Magnetic moments of NdNi4C4 (P42/n)

The starting structure is that of PrIr4B4 (P42/n), with Pr replaced by Nd, Ir replaced by Ni, and B replaced by C.

Method
VASP relaxed the atoms and the lattice in PBE, with PBE PAW potentials (C, Ni_pv, Nd_3), a 520 eV cutoff, Gaussian smearing of 0.1 eV and 4×4×7 k-points along the computed cell's own vectors. The spins are collinear and spin–orbit coupling is left out, so no moment has an orbital part. An atom's moment is the part within a sphere round it, so the atoms' moments needn't add up to the cell's.

Computing times, on virtual CPUs of a shared Intel Xeon server
Method | k-points | Work | Runs | Total CPU time
PBE (VASP) | 4×4×7 | 1 cell of 18 atoms, relaxed | 6 | 84 min
A total includes any relaxation, mostly from another method's geometry, and further runs for band edges, spin states, other properties or references, whose cells and meshes can differ.

A machine-learned potential finds that the relaxed structure, once disturbed, distorts and gains about 86 meV per atom or more. The 4f electrons of Nd are frozen in the core, as in Nd³⁺, so no computed moment includes theirs. By Hund's rules the free ion has 3.27 μB, from spin and orbit together, and a crystal's field can lower that. The PBE formation energy is against the pure elements, each relaxed by the same method, and has no fitted corrections. In a test on known compounds, such values lay typically 0.05 eV per atom from measured enthalpies, and over 0.18 in one case of ten.

Structure
The crystal is tetragonal (P42/n). Its 18-atom cell in fractional coordinates:
a, b, c = 7.125, 7.125, 3.74 Å; α, β, γ = 90°, 90°, 90°
C 0.6798 0.783 0.1392
C 0.3202 0.217 0.1392
C 0.283 0.8202 0.6392
C 0.717 0.1798 0.6392
C 0.8202 0.717 0.3608
C 0.1798 0.283 0.3608
C 0.217 0.6798 0.8608
C 0.783 0.3202 0.8608
Ni 0.1595 0.407 0.8268
Ni 0.8405 0.593 0.8268
Ni 0.907 0.3405 0.3268
Ni 0.093 0.6595 0.3268
Ni 0.3405 0.093 0.6732
Ni 0.6595 0.907 0.6732
Ni 0.593 0.1595 0.1732
Ni 0.407 0.8405 0.1732
Nd 0 0 0
Nd 0.5 0.5 0.5

Spin moments in μB, without the 4f electrons of Nd, in the same order of atoms:
PBE: 0.00 0.00 0.00 0.00 0.00 0.00 0.00 0.00 0.00 0.00 0.00 0.00 0.00 0.00 0.00 0.00 0.00 0.00

Results
Property | Method and value
Net spin moment of the 18-atom cell, without the 4f electrons of Nd | PBE gives 0.00 μB
Formation energy | PBE gives 0.130 eV/atom
Volume | PBE gives 10.55 Å³ per atom

In PBE the state given has no atom with a moment of 0.1 μB or more, and no gap or one of under 0.1 eV. Its spins started with sizes of 1.5 μB on Ni. The crystal was first relaxed from a start with parallel spins, and two other patterns of signs were then tried at that geometry. Both ended with much the same moments as the first. An order that wasn't tried may lie lower. The relaxation kept the symmetry of the atoms and their starting spins. Any distortions of under 0.02 Å were then averaged out.

As the formation energy is positive, the crystal is unstable against its elements in this method.